Crystal record: Hg2CdSeTe2 (I-4m2)

Hg2CdSeTe2 was built from Hg2ZnSeTe2 (I-4m2; itself made from HgTe by substitution) by replacing Zn by Cd.

Method
The geometry is from PBE (Quantum ESPRESSO, 45 Ry cutoff) under symmetry constraints. Single-point runs followed with the hybrid HSE06 (VASP). Values from the machine-learned potential SevenNet-l3i5 and PBEsol (VASP) follow a separate relaxation.

Computing times, on virtual CPUs of a shared server
Method | k-points | One run
PBE (Quantum ESPRESSO) | 6×6×6 | 5.7 min on 2 CPUs
PBEsol (VASP) | 6×6×6 | not given
HSE06 (VASP) | 3×3×3 | not given
SevenNet-l3i5 | n/a | under 1 s on 1 CPU
One run is the wall time to compute the 6-atom cell from scratch, at fixed geometry with those k-points, plus any analysis of its bands, orbitals and charges, which differs between methods.

Spin-orbit coupling is left out of the properties listed below, though the crystal holds Hg and Te.

Properties
Property | Method and value
Band gap (eV) | PBE gives 0.00, HSE06 gives 0.21, PBEsol gives 0.00
Formation energy (eV/atom) | PBE gives −0.255, SevenNet-l3i5 gives −0.277, PBEsol gives −0.229
Volume per atom (Å³) | PBE gives 34.69, SevenNet-l3i5 gives 34.70, PBEsol gives 32.57
Bulk modulus (GPa) | SevenNet-l3i5 gives 37

It has no band gap in PBE.

Stability
At 0 K, SevenNet-l3i5 finds no imaginary vibration in a supercell of 24 atoms.

Structure
The crystal is tetragonal, I-4m2 (No. 119), with a = 4.626 Å, c = 19.448 Å. Its sites are Cd 2b (0, 0, 1/2); Se 2d (1/2, 0, 1/4); Te 4f (0, 1/2, 0.0863); Hg 4e (0, 0, 0.1736). Cd has 4 Te at 2.86 Å; Hg has 2 Se at 2.75 and 2 Te at 2.87 Å.